Relaxed structures: Sc2ZrN

In Sc2ZrN, every Zr atom was replaced by Ti or Hf. Each began in the structure of Sc2ZrN, and the atoms and the lattice relaxed within its symmetry.

Sc2ZrN (Immm), relaxed in SG4 (VASP):
{"group": "Immm", "cell": {"a": 3.237, "b": 4.448, "c": 9.91}, "sites": [["N", "2d", 0, 0.5, 0], ["Sc", "4i", 0, 0, 0.3471], ["Zr", "2a", 0, 0, 0]]}

Sc2ZrN (Immm), relaxed in rev-vdW-DF2 (CP2K):
{"group": "Immm", "cell": {"a": 3.244, "b": 4.497, "c": 9.899}, "sites": [["N", "2d", 0, 0.5, 0], ["Sc", "4i", 0, 0, 0.346], ["Zr", "2a", 0, 0, 0]]}

Sc2TiN (Immm), relaxed in SG4 (VASP):
{"group": "Immm", "cell": {"a": 3.232, "b": 4.062, "c": 10.096}, "sites": [["N", "2d", 0, 0.5, 0], ["Sc", "4i", 0, 0, 0.3513], ["Ti", "2a", 0, 0, 0]]}

Sc2TiN (Immm), relaxed in rev-vdW-DF2 (CP2K):
{"group": "Immm", "cell": {"a": 3.241, "b": 4.093, "c": 10.078}, "sites": [["N", "2d", 0, 0.5, 0], ["Sc", "4i", 0, 0, 0.3502], ["Ti", "2a", 0, 0, 0]]}

Sc2HfN (Immm), relaxed in SG4 (VASP):
{"group": "Immm", "cell": {"a": 3.259, "b": 4.356, "c": 9.939}, "sites": [["Hf", "2a", 0, 0, 0], ["N", "2d", 0, 0.5, 0], ["Sc", "4i", 0, 0, 0.3475]]}

Sc2HfN (Immm), relaxed in rev-vdW-DF2 (CP2K):
{"group": "Immm", "cell": {"a": 3.276, "b": 4.368, "c": 9.957}, "sites": [["Hf", "2a", 0, 0, 0], ["N", "2d", 0, 0.5, 0], ["Sc", "4i", 0, 0, 0.3466]]}

Sc2TiN (Immm), held on the lattice of Sc2ZrN, relaxed in PBEsol (our DFT code):
{"group": "Immm", "cell": {"a": 3.226, "b": 4.449, "c": 9.882}, "sites": [["N", "2d", 0, 0.5, 0], ["Sc", "4i", 0, 0, 0.3504], ["Ti", "2a", 0, 0, 0]]}

Sc2TiN (Immm), held on the lattice of Sc2ZrN, relaxed in SG4 (VASP):
{"group": "Immm", "cell": {"a": 3.237, "b": 4.448, "c": 9.91}, "sites": [["N", "2d", 0, 0.5, 0], ["Sc", "4i", 0, 0, 0.3505], ["Ti", "2a", 0, 0, 0]]}

Sc2TiN (Immm), held on the lattice of Sc2ZrN, relaxed in rev-vdW-DF2 (CP2K):
{"group": "Immm", "cell": {"a": 3.244, "b": 4.497, "c": 9.899}, "sites": [["N", "2d", 0, 0.5, 0], ["Sc", "4i", 0, 0, 0.3494], ["Ti", "2a", 0, 0, 0]]}
